Relaxed structures: Ag2InAlSe4

In Ag2InAlSe4, every Ag atom was replaced by Li or Au. Each began in the structure of Ag2InAlSe4, and the atoms and the lattice relaxed within its symmetry.

Ag2InAlSe4 (I-4), relaxed in r2SCAN:
{"group": "I-4", "cell": {"a": 6.078, "c": 11.396}, "sites": [["Ag", "2a", 0, 0, 0], ["Ag", "2d", 0, 0.5, 0.75], ["Al", "2c", 0, 0.5, 0.25], ["In", "2b", 0, 0, 0.5], ["Se", "8g", 0.2279, 0.2653, 0.368]]}

Ag2InAlSe4 (I-4), relaxed in r2SCAN+D4:
{"group": "I-4", "cell": {"a": 6.055, "c": 11.339}, "sites": [["Ag", "2a", 0, 0, 0], ["Ag", "2d", 0, 0.5, 0.75], ["Al", "2c", 0, 0.5, 0.25], ["In", "2b", 0, 0, 0.5], ["Se", "8g", 0.2286, 0.2653, 0.368]]}

Li2InAlSe4 (I-4), relaxed in r2SCAN:
{"group": "I-4", "cell": {"a": 5.932, "c": 11.243}, "sites": [["Al", "2c", 0, 0.5, 0.25], ["In", "2b", 0, 0, 0.5], ["Li", "2a", 0, 0, 0], ["Li", "2d", 0, 0.5, 0.75], ["Se", "8g", 0.2335, 0.7417, 0.1318]]}

Li2InAlSe4 (I-4), relaxed in PBEsol:
{"group": "I-4", "cell": {"a": 5.898, "c": 11.184}, "sites": [["Al", "2c", 0, 0.5, 0.25], ["In", "2b", 0, 0, 0.5], ["Li", "2a", 0, 0, 0], ["Li", "2d", 0, 0.5, 0.75], ["Se", "8g", 0.2341, 0.7449, 0.1318]]}

Li2InAlSe4 (I-4), relaxed in r2SCAN+D4:
{"group": "I-4", "cell": {"a": 5.899, "c": 11.213}, "sites": [["Al", "2c", 0, 0.5, 0.25], ["In", "2b", 0, 0, 0.5], ["Li", "2a", 0, 0, 0], ["Li", "2d", 0, 0.5, 0.75], ["Se", "8g", 0.2335, 0.7435, 0.1318]]}

Au2InAlSe4 (I-4), unstable to distortion according to a learned potential, relaxed in PBEsol:
{"group": "I-4", "cell": {"a": 5.918, "c": 11.619}, "sites": [["Al", "2c", 0, 0.5, 0.25], ["Au", "2a", 0, 0, 0], ["Au", "2d", 0, 0.5, 0.75], ["In", "2b", 0, 0, 0.5], ["Se", "8g", 0.2351, 0.7414, 0.1319]]}

Au2InAlSe4 (I-4), unstable to distortion according to a learned potential, relaxed in r2SCAN+D4:
{"group": "I-4", "cell": {"a": 5.958, "c": 11.541}, "sites": [["Al", "2c", 0, 0.5, 0.25], ["Au", "2a", 0, 0, 0], ["Au", "2d", 0, 0.5, 0.75], ["In", "2b", 0, 0, 0.5], ["Se", "8g", 0.2345, 0.7357, 0.1321]]}

Au2InAlSe4 (I-4), held on the lattice of Ag2InAlSe4, relaxed in r2SCAN:
{"group": "I-4", "cell": {"a": 6.078, "c": 11.396}, "sites": [["Al", "2c", 0, 0.5, 0.25], ["Au", "2a", 0, 0, 0], ["Au", "2d", 0, 0.5, 0.75], ["In", "2b", 0, 0, 0.5], ["Se", "8g", 0.2344, 0.7347, 0.1321]]}

Au2InAlSe4 (I-4), held on the lattice of Ag2InAlSe4, relaxed in PBEsol:
{"group": "I-4", "cell": {"a": 5.984, "c": 11.452}, "sites": [["Al", "2c", 0, 0.5, 0.25], ["Au", "2a", 0, 0, 0], ["Au", "2d", 0, 0.5, 0.75], ["In", "2b", 0, 0, 0.5], ["Se", "8g", 0.2351, 0.7411, 0.132]]}

Au2InAlSe4 (I-4), held on the lattice of Ag2InAlSe4, relaxed in r2SCAN+D4:
{"group": "I-4", "cell": {"a": 6.055, "c": 11.339}, "sites": [["Al", "2c", 0, 0.5, 0.25], ["Au", "2a", 0, 0, 0], ["Au", "2d", 0, 0.5, 0.75], ["In", "2b", 0, 0, 0.5], ["Se", "8g", 0.2345, 0.7349, 0.1321]]}
